Relaxed structures: AlSiSb

Biaxial strain was applied to AlSiSb in the (11-20) plane. Positive strain is tensile. Indices refer to the conventional cell of the ordered crystal (P3m1). The atoms and the rest of the lattice relaxed, so that the only stress is the imposed one.

AlSiSb (P3m1), relaxed in r2SCAN (VASP):
{"group": "P3m1", "cell": {"a": 4.186, "c": 10.402}, "sites": [["Al", "1a", 0, 0, 0.9801], ["Al", "1b", "1/3", "2/3", 0.3318], ["Sb", "1b", "1/3", "2/3", 0.0774], ["Sb", "1c", "2/3", "1/3", 0.4272], ["Si", "1a", 0, 0, 0.7432], ["Si", "1c", "2/3", "1/3", 0.6776]]}

AlSiSb (P3m1), -3% biaxial strain in the (11-20) plane, relaxed in r2SCAN (VASP):
{"group": "Cm", "cell": {"a": 7.033, "b": 4.272, "c": 10.09, "beta": 90.0}, "sites": [["Al", "2a", 0.3299, 0, 0.3328], ["Al", "2a", 0.4992, 0.5, 0.9809], ["Sb", "2a", 0.1699, 0.5, 0.426], ["Sb", "2a", 0.3393, 0, 0.0759], ["Si", "2a", 0.1629, 0.5, 0.6797], ["Si", "2a", 0.4988, 0.5, 0.7418]]}

AlSiSb (P3m1), -3% biaxial strain in the (11-20) plane, relaxed in PBEsol (VASP):
{"group": "Cm", "cell": {"a": 7.013, "b": 4.274, "c": 10.076, "beta": 90.0}, "sites": [["Al", "2a", 0.0002, 0, 0.9797], ["Al", "2a", 0.3276, 0, 0.333], ["Sb", "2a", 0.1686, 0.5, 0.4271], ["Sb", "2a", 0.3417, 0, 0.076], ["Si", "2a", 0.1625, 0.5, 0.6811], ["Si", "2a", 0.4993, 0.5, 0.7403]]}

AlSiSb (P3m1), -1.5% biaxial strain in the (11-20) plane, relaxed in r2SCAN (VASP):
{"group": "Cm", "cell": {"a": 7.142, "b": 4.225, "c": 10.247, "beta": 90.0}, "sites": [["Al", "2a", 0.3319, 0, 0.3322], ["Al", "2a", 0.4993, 0.5, 0.9804], ["Sb", "2a", 0.1683, 0.5, 0.4267], ["Sb", "2a", 0.3357, 0, 0.0767], ["Si", "2a", 0.1652, 0.5, 0.6786], ["Si", "2a", 0.4995, 0.5, 0.7426]]}

AlSiSb (P3m1), -1.5% biaxial strain in the (11-20) plane, relaxed in PBEsol (VASP):
{"group": "Cm", "cell": {"a": 7.122, "b": 4.222, "c": 10.232, "beta": 90.0}, "sites": [["Al", "2a", 0.3313, 0, 0.3323], ["Al", "2a", 0.4995, 0.5, 0.9794], ["Sb", "2a", 0.1683, 0.5, 0.4276], ["Sb", "2a", 0.3366, 0, 0.0768], ["Si", "2a", 0.1648, 0.5, 0.6796], ["Si", "2a", 0.4996, 0.5, 0.7414]]}

AlSiSb (P3m1), +1.5% biaxial strain in the (11-20) plane, relaxed in r2SCAN (VASP):
{"group": "Cm", "cell": {"a": 7.359, "b": 4.153, "c": 10.559, "beta": 90.0}, "sites": [["Al", "2a", 0.1656, 0.5, 0.6686], ["Al", "2a", 0.4992, 0.5, 0.0202], ["Sb", "2a", 0.1684, 0.5, 0.9222], ["Sb", "2a", 0.3348, 0, 0.5725], ["Si", "2a", 0.3325, 0, 0.3232], ["Si", "2a", 0.4996, 0.5, 0.2563]]}

AlSiSb (P3m1), +1.5% biaxial strain in the (11-20) plane, relaxed in PBEsol (VASP):
{"group": "Cm", "cell": {"a": 7.339, "b": 4.135, "c": 10.543, "beta": 90.0}, "sites": [["Al", "2a", 0.1652, 0.5, 0.6686], ["Al", "2a", 0.4991, 0.5, 0.0212], ["Sb", "2a", 0.1688, 0.5, 0.9219], ["Sb", "2a", 0.3347, 0, 0.5714], ["Si", "2a", 0.3324, 0, 0.3225], ["Si", "2a", 0.4999, 0.5, 0.2573]]}

AlSiSb (P3m1), +3% biaxial strain in the (11-20) plane, relaxed in r2SCAN (VASP):
{"group": "Cm", "cell": {"a": 7.468, "b": 4.125, "c": 10.715, "beta": 90.0}, "sites": [["Al", "2a", 0.1649, 0.5, 0.6688], ["Al", "2a", 0.4983, 0.5, 0.0203], ["Sb", "2a", 0.1696, 0.5, 0.9218], ["Sb", "2a", 0.3362, 0, 0.5722], ["Si", "2a", 0.332, 0, 0.3238], ["Si", "2a", 0.499, 0.5, 0.2559]]}

AlSiSb (P3m1), +3% biaxial strain in the (11-20) plane, relaxed in PBEsol (VASP):
{"group": "Cm", "cell": {"a": 7.447, "b": 4.1, "c": 10.699, "beta": 90.0}, "sites": [["Al", "2a", 0.1634, 0.5, 0.6685], ["Al", "2a", 0.4981, 0.5, 0.0222], ["Sb", "2a", 0.171, 0.5, 0.9213], ["Sb", "2a", 0.3356, 0, 0.5706], ["Si", "2a", 0.332, 0, 0.3226], ["Si", "2a", 0.4999, 0.5, 0.2576]]}

AlSiSb (P3m1), +3% biaxial strain in the (11-20) plane, other dimensions held, relaxed in r2SCAN (VASP):
{"group": "Cm", "cell": {"a": 7.468, "b": 4.186, "c": 10.715, "beta": 90.0}, "sites": [["Al", "2a", 0.1656, 0.5, 0.6684], ["Al", "2a", 0.4989, 0.5, 0.0197], ["Sb", "2a", 0.1686, 0.5, 0.9223], ["Sb", "2a", 0.3353, 0, 0.5728], ["Si", "2a", 0.3325, 0, 0.3238], ["Si", "2a", 0.4992, 0.5, 0.2558]]}

AlSiSb (P3m1), +3% biaxial strain in the (11-20) plane, other dimensions held, relaxed in PBEsol (VASP):
{"group": "Cm", "cell": {"a": 7.447, "b": 4.174, "c": 10.699, "beta": 90.0}, "sites": [["Al", "2a", 0.1651, 0.5, 0.6683], ["Al", "2a", 0.4987, 0.5, 0.021], ["Sb", "2a", 0.169, 0.5, 0.9219], ["Sb", "2a", 0.3351, 0, 0.5716], ["Si", "2a", 0.3324, 0, 0.3231], ["Si", "2a", 0.4997, 0.5, 0.2569]]}
